Relaxed structures: GaN

In GaN, every N atom was replaced by P or Sb. Each began in the structure of GaN, and the atoms and the lattice relaxed within its symmetry.

GaP (P63mc), relaxed in PBE (GPAW):
{"group": "P6_3mc", "cell": {"a": 3.909, "c": 6.438}, "sites": [["Ga", "2b", "1/3", "2/3", 0.0004], ["P", "2b", "1/3", "2/3", 0.3746]]}

GaSb (P63mc), relaxed in PBEsol (VASP):
{"group": "P6_3mc", "cell": {"a": 4.309, "c": 7.103}, "sites": [["Ga", "2b", "1/3", "2/3", 0.0005], ["Sb", "2b", "1/3", "2/3", 0.3745]]}
